Relaxed structures: TaNbW2S8

One point defect at a time was put into TaNbW2S8: S vacancy (site 2 of 4); W vacancy. The perfect cell has 24 atoms. Its lattice was held, and the atoms relaxed.

TaNbW2S8 (Imm2), relaxed in PBE+D3(BJ) (GPAW):
{"group": "Imm2", "cell": {"a": 3.224, "b": 24.023, "c": 5.591}, "sites": [["Nb", "2b", 0, 0.5, 0.3301], ["S", "4d", 0, 0.0667, 0.6667], ["S", "4d", 0, 0.1856, 0.3333], ["S", "4d", 0, 0.3144, 0.3335], ["S", "4d", 0, 0.4341, 0.6664], ["Ta", "2a", 0, 0, 0.3369], ["W", "4d", 0, 0.25, 0.6666]]}

A neutral S vacancy (site 2 of 4) in TaNbW2S8 (Imm2), 24-atom cell, relaxed in PBE+D3(BJ) (GPAW):
23
Lattice="-6.4488 0 0 -3.2244 0 5.5913 -1.6122 12.0114 -2.7957" pbc="T T T"
Ta -6.59 11.957 -1.943
Ta -3.085 11.956 -1.943
W -4.835 6.003 -0.937
W -1.612 6.011 -0.937
S -8.062 10.332 -0.934
S -4.837 10.718 -0.93
S -8.062 4.463 0.929
S -4.834 4.461 0.931
S -8.059 7.559 0.926
S -4.837 7.559 0.919
Nb -8.062 11.97 0.944
S -6.45 1.59 1.893
W -6.448 6.012 1.86
W -3.224 6.016 1.859
S -9.69 10.354 1.855
S -6.434 10.353 1.854
S -9.674 4.459 3.718
S -6.446 4.459 3.721
S -9.668 7.558 3.726
S -6.453 7.557 3.726
Nb -3.225 0.008 3.872
S -8.03 1.606 4.685
S -4.869 1.606 4.685

A neutral W vacancy in TaNbW2S8 (Imm2), 24-atom cell, relaxed in PBE+D3(BJ) (GPAW):
23
Lattice="-6.4488 0 0 -3.2244 0 5.5913 -1.6122 12.0114 -2.7957" pbc="T T T"
Ta -3.248 12.001 -1.866
W -1.631 6.031 -1.042
S -8.075 10.428 -0.92
S -4.86 10.42 -0.917
S -4.744 4.582 0.793
Ta -4.845 0.008 0.927
S -7.988 4.501 0.888
S -8.065 7.504 0.932
S -4.866 7.638 1.189
S -6.469 1.582 1.866
S -3.237 1.597 1.873
W -3.253 5.942 1.88
W -6.365 6.029 1.932
S -9.681 10.428 1.871
S -6.464 10.411 1.873
S -6.114 4.266 3.531
S -9.906 7.634 3.626
Nb -3.239 0.007 3.747
S -9.512 4.579 3.712
Nb -6.459 0.013 3.751
S -6.707 7.309 3.875
S -8.074 1.61 4.669
S -4.846 1.599 4.678
